Relaxed structures: AlB7N8

In AlB7N8, every Al atom was replaced by Sc, In or Sb. Each began in the structure of AlB7N8, and the atoms and the lattice relaxed within its symmetry.

ScB7N8 (Imm2), unstable to distortion according to a learned potential, relaxed in PBE+D3(BJ) (VASP):
{"group": "Imm2", "cell": {"a": 2.606, "b": 24.787, "c": 4.673}, "sites": [["B", "2a", 0, 0, 0.3079], ["B", "4d", 0, 0.1177, 0.0128], ["B", "4d", 0, 0.2499, 0.3269], ["B", "4d", 0, 0.3817, 0.0084], ["N", "2a", 0, 0, 0.5881], ["N", "2b", 0, 0.5, 0.711], ["N", "4d", 0, 0.1198, 0.344], ["N", "4d", 0, 0.25, 0.6602], ["N", "4d", 0, 0.3836, 0.3442], ["Sc", "2b", 0, 0.5, 0.3333]]}

InB7N8 (Imm2), unstable to distortion according to a learned potential, relaxed in PBE+D3(BJ) (VASP):
{"group": "Imm2", "cell": {"a": 2.62, "b": 26.514, "c": 4.73}, "sites": [["B", "2a", 0, 0, 0.3251], ["B", "4d", 0, 0.1259, 0.0072], ["B", "4d", 0, 0.25, 0.3201], ["B", "4d", 0, 0.3745, 0.0051], ["In", "2b", 0, 0.5, 0.3525], ["N", "2a", 0, 0, 0.5945], ["N", "2b", 0, 0.5, 0.728], ["N", "4d", 0, 0.1259, 0.3397], ["N", "4d", 0, 0.25, 0.6541], ["N", "4d", 0, 0.3745, 0.3403]]}

SbB7N8 (Imm2), held on the lattice of AlB7N8, relaxed in PBE+D3(BJ) (VASP):
{"group": "Imm2", "cell": {"a": 2.577, "b": 25.951, "c": 4.531}, "sites": [["B", "2a", 0, 0, 0.5724], ["B", "4d", 0, 0.1234, 0.0354], ["B", "4d", 0, 0.25, 0.7116], ["B", "4d", 0, 0.3748, 0.0353], ["N", "2a", 0, 0, 0.2955], ["N", "2b", 0, 0.5, 0.1351], ["N", "4d", 0, 0.1246, 0.7026], ["N", "4d", 0, 0.25, 0.3788], ["N", "4d", 0, 0.3752, 0.7047], ["Sb", "2b", 0, 0.5, 0.527]]}
